Relaxed structures: B2NP

In B2NP, every B atom was replaced by Al or Ga. Each began in the structure of B2NP, and the atoms and the lattice relaxed within its symmetry.

B2NP (P3m1), unstable to distortion according to a learned potential, relaxed in r2SCAN+D3(BJ) (VASP):
{"group": "P3m1", "cell": {"a": 2.7, "c": 18.939}, "sites": [["B", "1a", 0, 0, 0.3281], ["B", "1a", 0, 0, 0.6728], ["B", "1a", 0, 0, 0.9879], ["B", "1b", "1/3", "2/3", 0.094], ["B", "1b", "1/3", "2/3", 0.5023], ["B", "1b", "1/3", "2/3", 0.8226], ["N", "1b", "1/3", "2/3", 0.0123], ["N", "1b", "1/3", "2/3", 0.3283], ["N", "1c", "2/3", "1/3", 0.5021], ["P", "1b", "1/3", "2/3", 0.7213], ["P", "1c", "2/3", "1/3", 0.1521], ["P", "1c", "2/3", "1/3", 0.8761]]}

Al2NP (P3m1), unstable to distortion according to a learned potential, relaxed in r2SCAN+D3(BJ) (VASP):
{"group": "P3m1", "cell": {"a": 3.329, "c": 16.952}, "sites": [["Al", "1a", 0, 0, 0.321], ["Al", "1a", 0, 0, 0.6058], ["Al", "1a", 0, 0, 0.9915], ["Al", "1b", "1/3", "2/3", 0.1392], ["Al", "1b", "1/3", "2/3", 0.469], ["Al", "1b", "1/3", "2/3", 0.8098], ["N", "1b", "1/3", "2/3", 0.0301], ["N", "1b", "1/3", "2/3", 0.3604], ["N", "1c", "2/3", "1/3", 0.5084], ["P", "1b", "1/3", "2/3", 0.6745], ["P", "1c", "2/3", "1/3", 0.2103], ["P", "1c", "2/3", "1/3", 0.88]]}

Al2NP (P3m1), unstable to distortion according to a learned potential, relaxed in PBE+D3(BJ) (VASP):
{"group": "P3m1", "cell": {"a": 3.312, "c": 17.081}, "sites": [["Al", "1a", 0, 0, 0.3218], ["Al", "1a", 0, 0, 0.6039], ["Al", "1a", 0, 0, 0.9909], ["Al", "1b", "1/3", "2/3", 0.1381], ["Al", "1b", "1/3", "2/3", 0.4693], ["Al", "1b", "1/3", "2/3", 0.8085], ["N", "1b", "1/3", "2/3", 0.0297], ["N", "1b", "1/3", "2/3", 0.361], ["N", "1c", "2/3", "1/3", 0.5091], ["P", "1b", "1/3", "2/3", 0.6744], ["P", "1c", "2/3", "1/3", 0.2119], ["P", "1c", "2/3", "1/3", 0.8814]]}

Ga2NP (P3m1), unstable to distortion according to a learned potential, relaxed in r2SCAN+D3(BJ) (VASP):
{"group": "P3m1", "cell": {"a": 3.411, "c": 17.335}, "sites": [["Ga", "1a", 0, 0, 0.3247], ["Ga", "1a", 0, 0, 0.6141], ["Ga", "1a", 0, 0, 0.991], ["Ga", "1b", "1/3", "2/3", 0.1391], ["Ga", "1b", "1/3", "2/3", 0.4725], ["Ga", "1b", "1/3", "2/3", 0.8081], ["N", "1b", "1/3", "2/3", 0.0276], ["N", "1b", "1/3", "2/3", 0.3599], ["N", "1c", "2/3", "1/3", 0.5077], ["P", "1b", "1/3", "2/3", 0.6754], ["P", "1c", "2/3", "1/3", 0.2059], ["P", "1c", "2/3", "1/3", 0.874]]}

Ga2NP (P3m1), unstable to distortion according to a learned potential, relaxed in PBE+D3(BJ) (VASP):
{"group": "P3m1", "cell": {"a": 3.401, "c": 17.52}, "sites": [["Ga", "1a", 0, 0, 0.3237], ["Ga", "1a", 0, 0, 0.6103], ["Ga", "1a", 0, 0, 0.9905], ["Ga", "1b", "1/3", "2/3", 0.1384], ["Ga", "1b", "1/3", "2/3", 0.4717], ["Ga", "1b", "1/3", "2/3", 0.8073], ["N", "1b", "1/3", "2/3", 0.0282], ["N", "1b", "1/3", "2/3", 0.3602], ["N", "1c", "2/3", "1/3", 0.509], ["P", "1b", "1/3", "2/3", 0.6759], ["P", "1c", "2/3", "1/3", 0.2082], ["P", "1c", "2/3", "1/3", 0.8765]]}
